Relaxed structures: In2Ga2Se3Te

In In2Ga2Se3Te, one Ga atom in 8 (next to 1 In and 3 Se) was replaced by Si or Cd. All runs used one cell of 32 atoms, in which the atoms and the lattice relaxed.

In2Ga2Se3Te (P3m1), relaxed in PBE+D3(BJ):
{"group": "P3m1", "cell": {"a": 3.982, "c": 16.42}, "sites": [["Ga", "1a", 0, 0, 0.5875], ["Ga", "1b", "1/3", "2/3", 0.0756], ["In", "1a", 0, 0, 0.4276], ["In", "1b", "1/3", "2/3", 0.9164], ["Se", "1a", 0, 0, 0.8362], ["Se", "1c", "2/3", "1/3", 0.3473], ["Se", "1c", "2/3", "1/3", 0.6535], ["Te", "1a", 0, 0, 0.1559]]}

Si substituting for Ga (next to 1 In and 3 Se) in In2Ga2Se3Te (P3m1), 1 in 8, spin-polarized, relaxed in PBE+D3(BJ):
{"group": "P3m1", "cell": {"a": 7.997, "c": 16.301}, "sites": [["Ga", "1c", "2/3", "1/3", 0.0755], ["Ga", "3d", 0.0106, 0.5053, 0.5891], ["Ga", "3d", 0.167, 0.334, 0.0756], ["In", "1a", 0, 0, 0.4302], ["In", "1c", "2/3", "1/3", 0.9154], ["In", "3d", 0.0065, 0.5033, 0.4277], ["In", "3d", 0.1671, 0.3343, 0.9149], ["Se", "1a", 0, 0, 0.8357], ["Se", "1b", "1/3", "2/3", 0.3423], ["Se", "1b", "1/3", "2/3", 0.6598], ["Se", "3d", 0.3149, 0.1574, 0.6504], ["Se", "3d", 0.3313, 0.1656, 0.35], ["Se", "3d", 0.5007, 0.0015, 0.8342], ["Si", "1a", 0, 0, 0.5908], ["Te", "1a", 0, 0, 0.1558], ["Te", "3d", 0.5003, 0.0006, 0.1563]]}

Cd substituting for Ga (next to 1 In and 3 Se) in In2Ga2Se3Te (P3m1), 1 in 8, spin-polarized, relaxed in PBE+D3(BJ):
{"group": "P3m1", "cell": {"a": 8.032, "c": 16.134}, "sites": [["Cd", "1a", 0, 0, 0.5911], ["Ga", "1c", "2/3", "1/3", 0.0776], ["Ga", "3d", 0.1672, 0.3343, 0.0777], ["Ga", "3d", 0.5052, 0.0103, 0.5896], ["In", "1a", 0, 0, 0.4225], ["In", "1c", "2/3", "1/3", 0.915], ["In", "3d", 0.1671, 0.3342, 0.9155], ["In", "3d", 0.5026, 0.0052, 0.4257], ["Se", "1a", 0, 0, 0.8363], ["Se", "1b", "1/3", "2/3", 0.3484], ["Se", "1b", "1/3", "2/3", 0.6481], ["Se", "3d", 0.0003, 0.5002, 0.8355], ["Se", "3d", 0.3367, 0.1684, 0.3413], ["Se", "3d", 0.3502, 0.1751, 0.6578], ["Te", "1a", 0, 0, 0.1572], ["Te", "3d", 0.5001, 0.0002, 0.1582]]}
